PbHg2MgTe4 (I-4)

PbHg2MgTe4 was built from CdHg2ZnTe4 (I-4; itself made from HgTe by substitution) by replacing Zn by Mg, then replacing Cd by Pb.

The geometry is from HSE06 (our DFT code, 420 eV cutoff) under symmetry constraints. Single-point runs followed with SCAN (VASP). Values from r2SCAN (our DFT code) and the machine-learned potential MACE-MPA-0 follow a separate relaxation.

Computing times, on virtual CPUs of a shared AMD EPYC server
Method | k-points | One run
HSE06 (our DFT code) | 3×3×3 | 56 s on 2 CPUs
r2SCAN (our DFT code) | 6×6×6 | 1.9 min on 1 CPU
SCAN (VASP) | 6×6×6 | not given
TASK (VASP) | 6×6×6 | not given
DD-RSH-CAM+SOC (our DFT code) | 3×3×3 | 2.9 min on 6 CPUs
MACE-MPA-0 | n/a | under 1 s on 1 CPU
One run is the wall time to compute the 8-atom cell from scratch, at fixed geometry with those k-points, plus any analysis of its bands, orbitals and charges, which differs between methods. One run of DD-RSH-CAM+SOC (our DFT code) leaves out the run for its permittivity. Semilocal runs correct the energies, forces and stresses of HSE06 (our DFT code) for a coarse k-mesh, and a single run's time leaves them out.

Spin-orbit coupling is left out of the properties listed below, though the crystal holds Hg, Pb and Te. The HSE06 k-mesh is coarse, which can put its gap about 0.05 eV off.

The crystal is tetragonal (I-4). Its primitive cell in extended XYZ format, in Å:
8
Lattice="-3.3662 3.3662 6.6966 3.3662 -3.3662 6.6966 3.3662 3.3662 -6.6966" pbc="T T T"
Mg 3.366 0 3.348
Pb 0 0 6.697
Te 1.578 1.54 1.804
Te 1.827 -1.788 4.893
Te 1.788 1.827 8.5
Te 1.54 5.154 -1.804
Hg 0 0 0
Hg 0 3.366 3.348

Mg has 4 Te at 2.82 Å; Hg has 4 Te at 2.85 to 2.87 Å.

Property | HSE06 | r2SCAN | MACE-MPA-0 | SCAN
Band gap (eV) | 1.30 | 0.99 | n/a | 0.82
Formation energy (eV/atom) | −0.429 | −0.397 | −0.345 | n/a
Volume per atom (Å³) | 37.94 | 38.00 | 39.49 | n/a
Harmonic-mean hole mass (m_e) | n/a | 0.80 | n/a | n/a
Highest TO phonon at Γ (cm⁻¹) | 226 | 228 | 204 | n/a

In HSE06 the gap is indirect.

At 0 K, HSE06 finds no imaginary vibration at the zone centre, though PBEsol in our DFT code finds a vibration that is very soft or unstable.